Relaxed structures: Mn2FeSi

In Mn2FeSi, one Si atom in 8 was replaced by Al, As or Bi. All runs used one cell of 32 atoms, in which the atoms and the lattice relaxed.

Al substituting for Si in Mn2FeSi (I4/mmm), 1 in 8, spin-polarized, relaxed in PBEsol (doubtful):
{"group": "I4mm", "cell": {"a": 5.535, "c": 22.415}, "sites": [["Al", "2a", 0, 0, 0.9355], ["Fe", "8c", 0.2458, 0.2458, 0.3735], ["Fe", "8c", 0.249, 0.249, 0.1254], ["Mn", "2a", 0, 0, 0.1884], ["Mn", "2a", 0, 0, 0.3108], ["Mn", "2a", 0, 0, 0.6881], ["Mn", "2a", 0, 0, 0.8125], ["Mn", "4b", 0, 0.5, 0.0624], ["Mn", "4b", 0, 0.5, 0.438], ["Mn", "8c", 0.2448, 0.2448, 0.5014], ["Mn", "8c", 0.2493, 0.2493, 0.7496], ["Si", "2a", 0, 0, 0.0639], ["Si", "2a", 0, 0, 0.435], ["Si", "2a", 0, 0, 0.5666], ["Si", "4b", 0, 0.5, 0.1853], ["Si", "4b", 0, 0.5, 0.3142]]}

As substituting for Si in Mn2FeSi (I4/mmm), 1 in 8, spin-polarized, relaxed in PBEsol (doubtful):
{"group": "I4mm", "cell": {"a": 5.529, "c": 22.454}, "sites": [["As", "2a", 0, 0, 0.9354], ["Fe", "8c", 0.2488, 0.2488, 0.3745], ["Fe", "8c", 0.2494, 0.2494, 0.6252], ["Mn", "2a", 0, 0, 0.1879], ["Mn", "2a", 0, 0, 0.3114], ["Mn", "2a", 0, 0, 0.688], ["Mn", "2a", 0, 0, 0.8106], ["Mn", "4b", 0, 0.5, 0.0625], ["Mn", "4b", 0, 0.5, 0.438], ["Mn", "8c", 0.2498, 0.2498, 0.2498], ["Mn", "8c", 0.2499, 0.2499, 0.0004], ["Si", "2a", 0, 0, 0.0665], ["Si", "2a", 0, 0, 0.4355], ["Si", "2a", 0, 0, 0.5648], ["Si", "4b", 0, 0.5, 0.1854], ["Si", "4b", 0, 0.5, 0.3142]]}

Bi substituting for Si in Mn2FeSi (I4/mmm), 1 in 8, spin-polarized, relaxed in PBEsol (doubtful):
{"group": "I4mm", "cell": {"a": 5.579, "c": 22.739}, "sites": [["Bi", "2a", 0, 0, 0.9353], ["Fe", "8c", 0.2384, 0.2384, 0.3699], ["Fe", "8c", 0.2494, 0.2494, 0.1268], ["Mn", "2a", 0, 0, 0.1883], ["Mn", "2a", 0, 0, 0.3071], ["Mn", "2a", 0, 0, 0.6879], ["Mn", "2a", 0, 0, 0.8092], ["Mn", "4b", 0, 0.5, 0.0646], ["Mn", "4b", 0, 0.5, 0.4378], ["Mn", "8c", 0.2388, 0.2388, 0.5048], ["Mn", "8c", 0.249, 0.249, 0.7483], ["Si", "2a", 0, 0, 0.069], ["Si", "2a", 0, 0, 0.4348], ["Si", "2a", 0, 0, 0.5697], ["Si", "4b", 0, 0.5, 0.1851], ["Si", "4b", 0, 0.5, 0.3123]]}
